Relaxed structures: YInO3

In YInO3, one Y atom in 6 (site 2 of 2) was replaced by Sr or Ba. All runs used one cell of 30 atoms, in which the atoms and the lattice relaxed.

Sr substituting for Y (site 2 of 2) in YInO3 (P63cm), 1 in 6, spin-polarized, relaxed in r2SCAN (VASP):
30
Lattice="6.3512 0 0 -3.1756 5.5003 0 0 0 12.3146" pbc="T T T"
Sr 0 3.667 0.309
Y 3.176 1.833 0.383
O 1.879 0.121 1.215
O 5.306 1.567 1.215
O 2.341 3.812 1.215
O 3.176 1.833 3.048
O 0 3.667 3.061
In 2.108 0.002 3.284
In 5.296 1.825 3.284
In 2.123 3.674 3.284
O 0 0 3.723
O 2.281 0.006 5.379
O 5.205 1.972 5.379
O 2.041 3.522 5.379
Y 0 0 6.115
Y 3.176 1.833 6.501
Y 0 3.667 6.497
O 0.96 1.711 7.288
O -2.174 3.813 7.288
O 1.213 5.476 7.288
O 3.176 1.833 8.967
O 0 3.667 9.135
In 4.237 0.019 9.388
In 1.073 1.821 9.388
In 4.216 3.66 9.388
O 0 0 9.708
O 4.147 0.159 11.449
O 1.24 1.829 11.449
O 4.14 3.512 11.449
Y 0 0 12.247

Sr substituting for Y (site 2 of 2) in YInO3 (P63cm), 1 in 6, spin-polarized, relaxed in PBEsol (VASP):
30
Lattice="6.3303 0 0 -3.1652 5.4822 0 0 0 12.2481" pbc="T T T"
Sr 0 3.655 0.314
Y 3.165 1.827 0.394
O 1.869 0.119 1.198
O 5.293 1.559 1.198
O 2.334 3.804 1.198
O 3.165 1.827 2.998
O 0 3.655 3.029
In 2.101 0.001 3.267
In 5.279 1.819 3.267
In 2.116 3.663 3.267
O 0 0 3.721
O 2.276 0.007 5.36
O 5.186 1.968 5.36
O 2.033 3.507 5.36
Y 0 0 6.084
Y 3.165 1.827 6.47
Y 0 3.655 6.472
O 0.958 1.702 7.241
O -2.17 3.802 7.241
O 1.212 5.461 7.241
O 3.165 1.827 8.899
O 0 3.655 9.052
In 4.222 0.019 9.341
In 1.071 1.816 9.341
In 4.202 3.647 9.341
O 0 0 9.681
O 4.128 0.158 11.4
O 1.238 1.829 11.4
O 4.13 3.496 11.4
Y 0 0 12.177

Ba substituting for Y (site 2 of 2) in YInO3 (P63cm), 1 in 6, spin-polarized, relaxed in r2SCAN (VASP):
30
Lattice="6.385 0 0 -3.1925 5.5296 0 0 0 12.3731" pbc="T T T"
Ba 0 3.686 0.251
Y 3.193 1.843 0.382
O 1.858 0.197 1.26
O 5.286 1.511 1.26
O 2.434 3.822 1.26
O 3.193 1.843 3.139
O 0 3.686 3.146
In 2.112 0.008 3.322
In 5.322 1.826 3.322
In 2.143 3.696 3.322
O 0 0 3.772
O 2.279 0.015 5.419
O 5.233 1.966 5.419
O 2.066 3.549 5.419
Y 0 0 6.162
Y 3.193 1.843 6.517
Y 0 3.686 6.482
O 0.956 1.748 7.307
O -2.157 3.828 7.307
O 1.201 5.484 7.307
O 3.193 1.843 8.962
O 0 3.686 9.276
In 4.263 0.029 9.403
In 1.086 1.823 9.403
In 4.228 3.677 9.403
O 0 0 9.674
O 4.24 0.259 11.461
O 1.297 1.728 11.461
O 4.04 3.542 11.461
Y 0 0 12.297

Ba substituting for Y (site 2 of 2) in YInO3 (P63cm), 1 in 6, spin-polarized, relaxed in PBEsol (VASP):
30
Lattice="6.3643 0 0 -3.1822 5.5117 0 0 0 12.2942" pbc="T T T"
Ba 0 3.674 0.273
Y 3.182 1.837 0.402
O 1.846 0.188 1.238
O 5.278 1.505 1.238
O 2.422 3.819 1.238
O 3.182 1.837 3.067
O 0 3.674 3.108
In 2.106 0.006 3.3
In 5.306 1.821 3.3
In 2.134 3.685 3.3
O 0 0 3.761
O 2.279 0.013 5.393
O 5.214 1.967 5.393
O 2.054 3.532 5.393
Y 0 0 6.121
Y 3.182 1.837 6.479
Y 0 3.674 6.467
O 0.956 1.73 7.253
O -2.162 3.819 7.253
O 1.206 5.474 7.253
O 3.182 1.837 8.891
O 0 3.674 9.15
In 4.248 0.029 9.348
In 1.083 1.818 9.348
In 4.215 3.664 9.348
O 0 0 9.658
O 4.209 0.246 11.404
O 1.291 1.743 11.404
O 4.047 3.522 11.404
Y 0 0 12.209
